Relaxed structures: SnPtTe4

Films of SnPtTe4 with (100) faces were cut to different thicknesses. Each has the bulk's composition, and bare surfaces. Indices refer to the conventional cell of the ordered crystal (C2/m). On the hexagonal axes of the simpler crystal in which Sn and Pt aren't told apart, (100) is of the type {0001}. The in-plane lattice was held at the bulk's, and all atoms relaxed.

SnPtTe4 (C2/m), relaxed in PBEsol:
{"group": "C2/m", "cell": {"a": 12.984, "b": 4.128, "c": 7.223, "beta": 122.18}, "sites": [["Pt", "2d", 0, 0.5, 0.5], ["Sn", "2a", 0, 0, 0], ["Te", "4i", 0.1332, 0, 0.7708], ["Te", "4i", 0.1441, 0.5, 0.3331]]}

The (100) surface of SnPtTe4 (C2/m), 5.5 Å film, relaxed in PBEsol:
6
Lattice="7.2217 0 0 0 4.1281 0 0 0 16.1571" pbc="T T F"
Te 4.939 0 6.493
Te 0.923 2.064 6.645
Pt 7.13 0 8.079
Sn 3.519 2.064 8.079
Te 6.115 2.064 9.512
Te 2.099 0 9.664

The (100) surface of SnPtTe4 (C2/m), 10.9 Å film, relaxed in PBEsol:
12
Lattice="7.2217 0 0 0 4.1281 0 0 0 21.6201" pbc="T T F"
Te 5.016 0 6.508
Te 0.874 2.064 6.716
Sn 3.543 2.064 7.995
Pt 7.129 0 8.194
Te 6.047 2.064 9.625
Te 2.164 0 9.656
Te 4.51 0 11.995
Te 1.172 2.064 11.964
Pt 3.428 2.064 13.426
Sn 7.015 0 13.625
Te 2.462 0 14.904
Te 5.541 2.064 15.112

The (100) surface of SnPtTe4 (C2/m), 16.4 Å film, relaxed in PBEsol:
18
Lattice="7.2217 0 0 0 4.1281 0 0 0 27.0831" pbc="T T F"
Te 5.064 0 6.487
Te 0.919 2.064 6.7
Sn 3.592 2.064 7.97
Pt 7.179 0 8.177
Te 2.207 0 9.643
Te 6.113 2.064 9.618
Te 1.221 2.064 11.956
Te 4.469 0 12.089
Sn 7.038 0 13.542
Pt 3.427 2.064 13.542
Te 2.386 0 14.994
Te 5.634 2.064 15.128
Te 4.648 0 17.441
Te 0.742 2.064 17.465
Pt 6.898 0 18.906
Sn 3.263 2.064 19.113
Te 5.936 2.064 20.383
Te 1.791 0 20.596

The (100) surface of SnPtTe4 (C2/m), 21.9 Å film, relaxed in PBEsol:
24
Lattice="7.2217 0 0 0 4.1281 0 0 0 32.5461" pbc="T T F"
Te 5.084 0 6.474
Te 0.936 2.064 6.69
Sn 3.613 2.064 7.957
Pt 7.195 0 8.166
Te 2.225 0 9.632
Te 6.125 2.064 9.606
Te 1.26 2.064 11.935
Te 4.509 0 12.057
Sn 7.08 0 13.522
Pt 3.466 2.064 13.513
Te 2.434 0 14.979
Te 5.664 2.064 15.1
Te 4.711 0 17.446
Te 0.718 2.064 17.567
Pt 6.908 0 19.033
Sn 3.294 2.064 19.024
Te 5.865 2.064 20.489
Te 1.892 0 20.611
Te 4.249 0 22.94
Te 0.927 2.064 22.914
Pt 3.179 2.064 24.38
Sn 6.761 0 24.59
Te 2.217 0 25.856
Te 5.291 2.064 26.072
